Hf2TiCN2 (Imm2)

The starting structure is that of HfN (Fm-3m), with 1/3 of the Hf replaced by Ti and 1/3 of the N replaced by C in one ordered arrangement.

The DFT code relaxed the cell in PBE, with the DFT code's soft PAW datasets, plane waves to 420 eV, Gaussian smearing of 0.1 eV. A copy was also relaxed with the machine-learned potential SevenNet-l3i5.

Computing times, on virtual CPUs of a shared Intel Xeon (Granite Rapids) server
Method | k-points | One run
PBE | 11×11×11 | 2.5 min on 2 CPUs
r2SCAN | 11×11×11 | 2.8 min on 2 CPUs
SevenNet-l3i5 | n/a | under 1 s on 1 CPU
One run is the wall time to compute the 6-atom cell from scratch, at fixed geometry with those k-points, plus any analysis of its bands, orbitals and charges, which differs between methods.

The density of states is a broadened average over interpolated bands, and can be 20% or more from the value at the Fermi level itself. The formation energy's elemental references include diamond-cubic C.

data_Hf2TiCN2
_symmetry_space_group_name_H-M 'Imm2'
_symmetry_Int_Tables_number 44
_cell_length_a 3.178
_cell_length_b 4.51
_cell_length_c 9.529
_cell_angle_alpha 90
_cell_angle_beta 90
_cell_angle_gamma 90
loop_
_atom_site_label
_atom_site_fract_x
_atom_site_fract_y
_atom_site_fract_z
C1 0 0.5 0.3386
N1 0.5 0 0.499
N2 0.5 0 0.1646
Ti1 0 0 0.9941
Hf1 0 0 0.6684
Hf2 0 0 0.3353

At 0 K, SevenNet-l3i5 finds no imaginary vibration in a supercell of 24 atoms.

Property | PBE | SevenNet-l3i5
Formation energy (eV/atom) | −1.460 | −1.534
Volume per atom (Å³) | 11.38 | 11.35
Bulk modulus (GPa) | n/a | 240
Density of states at E_F (states/eV per atom) | 0.32 | n/a

It has no band gap in PBE, and the states at the Fermi level are mainly Ti d and Hf d.